Relaxed structures: LiRhSe2

In LiRhSe2 at 4 GPa, every Rh atom was replaced by Ti, V or Ir. Each began in the structure of LiRhSe2, and the atoms and the lattice relaxed at 4 GPa within its symmetry.

LiRhSe2 (P-3m1), at 4 GPa, relaxed in LDA (GPAW):
{"group": "P-3m1", "cell": {"a": 3.71, "c": 5.404}, "sites": [["Li", "1a", 0, 0, 0], ["Rh", "1b", 0, 0, 0.5], ["Se", "2d", "1/3", "2/3", 0.273]]}

LiRhSe2 (P-3m1), at 4 GPa, relaxed in r2SCAN (GPAW):
{"group": "P-3m1", "cell": {"a": 3.726, "c": 5.704}, "sites": [["Li", "1a", 0, 0, 0], ["Rh", "1b", 0, 0, 0.5], ["Se", "2d", "1/3", "2/3", 0.2761]]}

LiRhSe2 (P-3m1), at 4 GPa, relaxed in SCAN+rVV10 (VASP):
{"group": "P-3m1", "cell": {"a": 3.709, "c": 5.594}, "sites": [["Li", "1a", 0, 0, 0], ["Rh", "1b", 0, 0, 0.5], ["Se", "2d", "1/3", "2/3", 0.2745]]}

LiRhSe2 (P-3m1), at 4 GPa, relaxed in r2SCANh (VASP):
{"group": "P-3m1", "cell": {"a": 3.695, "c": 5.717}, "sites": [["Li", "1a", 0, 0, 0], ["Rh", "1b", 0, 0, 0.5], ["Se", "2d", "1/3", "2/3", 0.2759]]}

LiRhSe2 (P-3m1), at 4 GPa, relaxed in vdW-DF-cx (SIESTA):
{"group": "P-3m1", "cell": {"a": 3.742, "c": 5.642}, "sites": [["Li", "1a", 0, 0, 0], ["Rh", "1b", 0, 0, 0.5], ["Se", "2d", "1/3", "2/3", 0.2719]]}

LiTiSe2 (P-3m1), at 4 GPa, relaxed in PBEsol (VASP):
{"group": "P-3m1", "cell": {"a": 3.502, "c": 6.285}, "sites": [["Li", "1a", 0, 0, 0], ["Se", "2d", "1/3", "2/3", 0.2535], ["Ti", "1b", 0, 0, 0.5]]}

LiTiSe2 (P-3m1), at 4 GPa, relaxed in LDA (GPAW):
{"group": "P-3m1", "cell": {"a": 3.473, "c": 6.215}, "sites": [["Li", "1a", 0, 0, 0], ["Se", "2d", "1/3", "2/3", 0.2526], ["Ti", "1b", 0, 0, 0.5]]}

LiTiSe2 (P-3m1), at 4 GPa, relaxed in SCAN+rVV10 (VASP):
{"group": "P-3m1", "cell": {"a": 3.546, "c": 6.282}, "sites": [["Li", "1a", 0, 0, 0], ["Se", "2d", "1/3", "2/3", 0.2542], ["Ti", "1b", 0, 0, 0.5]]}

LiVSe2 (P-3m1), at 4 GPa, spin-polarized, relaxed in PBEsol (VASP):
{"group": "P-3m1", "cell": {"a": 3.565, "c": 6.031}, "sites": [["Li", "1a", 0, 0, 0], ["Se", "2d", "1/3", "2/3", 0.2604], ["V", "1b", 0, 0, 0.5]]}

LiIrSe2 (P-3m1), at 4 GPa, relaxed in PBEsol (VASP) (doubtful):
{"group": "P-3m1", "cell": {"a": 3.779, "c": 5.401}, "sites": [["Ir", "1b", 0, 0, 0.5], ["Li", "1a", 0, 0, 0], ["Se", "2d", "1/3", "2/3", 0.2761]]}

LiIrSe2 (P-3m1), at 4 GPa, relaxed in LDA (GPAW):
{"group": "P-3m1", "cell": {"a": 3.751, "c": 5.346}, "sites": [["Ir", "1b", 0, 0, 0.5], ["Li", "1a", 0, 0, 0], ["Se", "2d", "1/3", "2/3", 0.2754]]}

LiIrSe2 (P-3m1), at 4 GPa, relaxed in r2SCAN (GPAW):
{"group": "P-3m1", "cell": {"a": 3.767, "c": 5.592}, "sites": [["Ir", "1b", 0, 0, 0.5], ["Li", "1a", 0, 0, 0], ["Se", "2d", "1/3", "2/3", 0.2788]]}

LiIrSe2 (P-3m1), at 4 GPa, relaxed in SCAN+rVV10 (VASP):
{"group": "P-3m1", "cell": {"a": 3.759, "c": 5.441}, "sites": [["Ir", "1b", 0, 0, 0.5], ["Li", "1a", 0, 0, 0], ["Se", "2d", "1/3", "2/3", 0.2778]]}

LiIrSe2 (P-3m1), at 4 GPa, relaxed in r2SCANh (VASP):
{"group": "P-3m1", "cell": {"a": 3.759, "c": 5.578}, "sites": [["Ir", "1b", 0, 0, 0.5], ["Li", "1a", 0, 0, 0], ["Se", "2d", "1/3", "2/3", 0.2775]]}

LiIrSe2 (P-3m1), at 4 GPa, relaxed in vdW-DF-cx (SIESTA):
{"group": "P-3m1", "cell": {"a": 3.783, "c": 5.555}, "sites": [["Ir", "1b", 0, 0, 0.5], ["Li", "1a", 0, 0, 0], ["Se", "2d", "1/3", "2/3", 0.2727]]}
